Computed properties of In8TeSSe6 (P3m1)

The starting structure is that of InSe (P6_3/mmc), with 1/8 of the Se replaced by S and 1/8 of the Se replaced by Te in one ordered arrangement.

Our DFT code relaxed the cell in r2SCAN+rVV10, with our DFT code's soft PAW datasets, plane waves to 500 eV, Gaussian smearing of 0.1 eV. That geometry also served for the hybrid HSE06 (our DFT code). A copy was also relaxed with rVV10 (our DFT code).

Computing times, on virtual CPUs of a shared Intel Xeon (Granite Rapids) server
Method | k-points | One run
r2SCAN+rVV10 (our DFT code) | 9×9×1 | 89 s on 8 CPUs
r2SCAN+rVV10 (VASP) | 9×9×1 | not given
rVV10 (our DFT code) | 9×9×1 | 98 s on 4 CPUs
HSE06 (our DFT code) | 5×5×1 | 1.8 min on 12 CPUs
One run is the wall time to compute the 16-atom cell from scratch, at fixed geometry with those k-points, plus any analysis of its bands, orbitals and charges, which differs between methods.

Spin-orbit coupling is left out of the properties listed below, though the crystal holds Te. The formation energy's elemental references include the S8 molecule.

Property | r2SCAN+rVV10 | HSE06 | rVV10
Band gap (eV) | 0.68 | 1.01 | n/a
Formation energy (eV/atom) | −0.627 | n/a | −0.461
Volume per atom (Å³) | 29.90 | n/a | 31.19
Harmonic-mean electron mass (m_e) | 0.120 | n/a | n/a

In r2SCAN+rVV10 the gap is direct; the valence edge is mainly Te p. Local-orbital rev-vdW-DF2 in the program CP2K disagrees on the band gap, giving 0.18 eV.

data_In8TeSSe6
_symmetry_space_group_name_H-M 'P3m1'
_symmetry_Int_Tables_number 156
_cell_length_a 4.037
_cell_length_b 4.037
_cell_length_c 33.896
_cell_angle_alpha 90
_cell_angle_beta 90
_cell_angle_gamma 120
loop_
_atom_site_label
_atom_site_fract_x
_atom_site_fract_y
_atom_site_fract_z
S1 0 0 0.4553
Se1 0 0 0.3043
Se2 0.3333 0.6667 0.043
Se3 0 0 0.7941
Se4 0.3333 0.6667 0.5453
Se5 0.3333 0.6667 0.7016
Se6 0 0 0.9505
In1 0 0 0.162
In2 0.3333 0.6667 0.4239
In3 0.3333 0.6667 0.3415
In4 0 0 0.0801
In5 0 0 0.6645
In6 0.3333 0.6667 0.9134
In7 0.3333 0.6667 0.8312
In8 0 0 0.5823
Te1 0.3333 0.6667 0.207